Relaxed structures: Ca5Ga3

One point defect at a time was put into Ca5Ga3: Ca vacancy (site 1 of 3); Ga vacancy (site 2 of 3); Ca-on-Ga antisite (site 2 of 3). The perfect cell has 32 atoms. Its lattice was held, and the atoms relaxed.

Ca5Ga3 (Fmmm), relaxed in r2SCAN:
{"group": "Fmmm", "cell": {"a": 11.203, "b": 11.203, "c": 14.861}, "sites": [["Ca", "8e", 0.25, 0.25, 0], ["Ca", "16m", 0, 0.1793, 0.1434], ["Ca", "16n", 0.1789, 0, 0.3566], ["Ga", "8f", 0.25, 0.25, 0.25], ["Ga", "8g", 0.1091, 0, 0], ["Ga", "8h", 0, 0.1093, 0.5]]}

Ca5Ga3 (Fmmm), relaxed in PBEsol:
{"group": "Fmmm", "cell": {"a": 11.079, "b": 11.079, "c": 14.693}, "sites": [["Ca", "8e", 0.25, 0.25, 0], ["Ca", "16m", 0, 0.1769, 0.1444], ["Ca", "16n", 0.1773, 0, 0.3556], ["Ga", "8f", 0.25, 0.25, 0.25], ["Ga", "8g", 0.1114, 0, 0], ["Ga", "8h", 0, 0.1112, 0.5]]}

A neutral Ca vacancy (site 1 of 3) in Ca5Ga3 (Fmmm), 32-atom cell, relaxed in r2SCAN:
{"group": "C2/m", "cell": {"a": 11.203, "b": 14.861, "c": 11.203, "beta": 90.0}, "sites": [["Ca", "2b", 0, 0.5, 0], ["Ca", "2c", 0, 0, 0.5], ["Ca", "2d", 0, 0.5, 0.5], ["Ca", "8j", 0.0659, 0.1363, 0.7628], ["Ca", "8j", 0.068, 0.3542, 0.2518], ["Ca", "8j", 0.2379, 0.1376, 0.0638], ["Ca", "8j", 0.2496, 0.3552, 0.5706], ["Ga", "4g", 0, 0.2639, 0], ["Ga", "4h", 0, 0.2499, 0.5], ["Ga", "4i", 0.1387, 0.5, 0.7516], ["Ga", "4i", 0.1468, 0, 0.2595], ["Ga", "4i", 0.2391, 0.5, 0.1479], ["Ga", "4i", 0.2485, 0, 0.6376]]}

A neutral Ca vacancy (site 1 of 3) in Ca5Ga3 (Fmmm), 32-atom cell, relaxed in PBEsol:
{"group": "C2/m", "cell": {"a": 11.079, "b": 14.693, "c": 11.079, "beta": 90.0}, "sites": [["Ca", "2b", 0, 0.5, 0], ["Ca", "2c", 0, 0, 0.5], ["Ca", "2d", 0, 0.5, 0.5], ["Ca", "8j", 0.0687, 0.1377, 0.7621], ["Ca", "8j", 0.0713, 0.3529, 0.2529], ["Ca", "8j", 0.2375, 0.1387, 0.066], ["Ca", "8j", 0.2488, 0.3538, 0.5741], ["Ga", "4g", 0, 0.2651, 0], ["Ga", "4h", 0, 0.2486, 0.5], ["Ga", "4i", 0.1357, 0.5, 0.7519], ["Ga", "4i", 0.1443, 0, 0.2586], ["Ga", "4i", 0.2391, 0.5, 0.1458], ["Ga", "4i", 0.2486, 0, 0.6343]]}

A neutral Ga vacancy (site 2 of 3) in Ca5Ga3 (Fmmm), 32-atom cell, relaxed in r2SCAN:
{"group": "Amm2", "cell": {"a": 11.203, "b": 14.861, "c": 11.203}, "sites": [["Ca", "4c", 0.2453, 0, 0.0027], ["Ca", "4c", 0.25, 0, 0.4994], ["Ca", "4d", 0, 0.1432, 0.9271], ["Ca", "4d", 0, 0.1442, 0.5702], ["Ca", "4e", 0.5, 0.1434, 0.4313], ["Ca", "4e", 0.5, 0.1502, 0.0822], ["Ca", "8f", 0.1792, 0.1451, 0.2502], ["Ca", "8f", 0.323, 0.1411, 0.746], ["Ga", "2a", 0, 0, 0.1406], ["Ga", "2a", 0, 0, 0.3582], ["Ga", "2b", 0.5, 0, 0.6446], ["Ga", "4c", 0.1104, 0, 0.7502], ["Ga", "4c", 0.3893, 0, 0.2472], ["Ga", "8f", 0.2505, 0.2451, 0.9976]]}

A neutral Ga vacancy (site 2 of 3) in Ca5Ga3 (Fmmm), 32-atom cell, relaxed in PBEsol:
{"group": "Amm2", "cell": {"a": 11.079, "b": 14.693, "c": 11.079}, "sites": [["Ca", "4c", 0.2458, 0, 0.0024], ["Ca", "4c", 0.2497, 0, 0.499], ["Ca", "4d", 0, 0.1441, 0.926], ["Ca", "4d", 0, 0.145, 0.572], ["Ca", "4e", 0.5, 0.1443, 0.4294], ["Ca", "4e", 0.5, 0.1499, 0.0821], ["Ca", "8f", 0.1773, 0.1459, 0.25], ["Ca", "8f", 0.3245, 0.1425, 0.7467], ["Ga", "2a", 0, 0, 0.1385], ["Ga", "2a", 0, 0, 0.3602], ["Ga", "2b", 0.5, 0, 0.6439], ["Ga", "4c", 0.1126, 0, 0.7504], ["Ga", "4c", 0.3874, 0, 0.2478], ["Ga", "8f", 0.2508, 0.2456, 0.9978]]}

A neutral Ca-on-Ga antisite (site 2 of 3) in Ca5Ga3 (Fmmm), 32-atom cell, relaxed in r2SCAN:
{"group": "Amm2", "cell": {"a": 11.203, "b": 14.861, "c": 11.203}, "sites": [["Ca", "2b", 0.5, 0, 0.9033], ["Ca", "4c", 0.2242, 0, 0.0095], ["Ca", "4c", 0.2517, 0, 0.4931], ["Ca", "4d", 0, 0.1447, 0.5674], ["Ca", "4d", 0, 0.1454, 0.9202], ["Ca", "4e", 0.5, 0.1427, 0.4292], ["Ca", "4e", 0.5, 0.1678, 0.1074], ["Ca", "8f", 0.1758, 0.1449, 0.2502], ["Ca", "8f", 0.3119, 0.143, 0.7394], ["Ga", "2a", 0, 0, 0.1451], ["Ga", "2a", 0, 0, 0.3628], ["Ga", "2b", 0.5, 0, 0.6401], ["Ga", "4c", 0.1117, 0, 0.745], ["Ga", "4c", 0.3893, 0, 0.2362], ["Ga", "8f", 0.2518, 0.2433, 0.9937]]}

A neutral Ca-on-Ga antisite (site 2 of 3) in Ca5Ga3 (Fmmm), 32-atom cell, relaxed in PBEsol:
{"group": "Amm2", "cell": {"a": 11.079, "b": 14.693, "c": 11.079}, "sites": [["Ca", "2b", 0.5, 0, 0.901], ["Ca", "4c", 0.2257, 0, 0.009], ["Ca", "4c", 0.2511, 0, 0.4928], ["Ca", "4d", 0, 0.1457, 0.9194], ["Ca", "4d", 0, 0.1462, 0.5691], ["Ca", "4e", 0.5, 0.1441, 0.4282], ["Ca", "4e", 0.5, 0.1669, 0.1074], ["Ca", "8f", 0.1746, 0.1456, 0.2506], ["Ca", "8f", 0.3135, 0.1442, 0.7392], ["Ga", "2a", 0, 0, 0.1436], ["Ga", "2a", 0, 0, 0.3649], ["Ga", "2b", 0.5, 0, 0.6375], ["Ga", "4c", 0.1134, 0, 0.7451], ["Ga", "4c", 0.3877, 0, 0.238], ["Ga", "8f", 0.252, 0.2427, 0.9939]]}
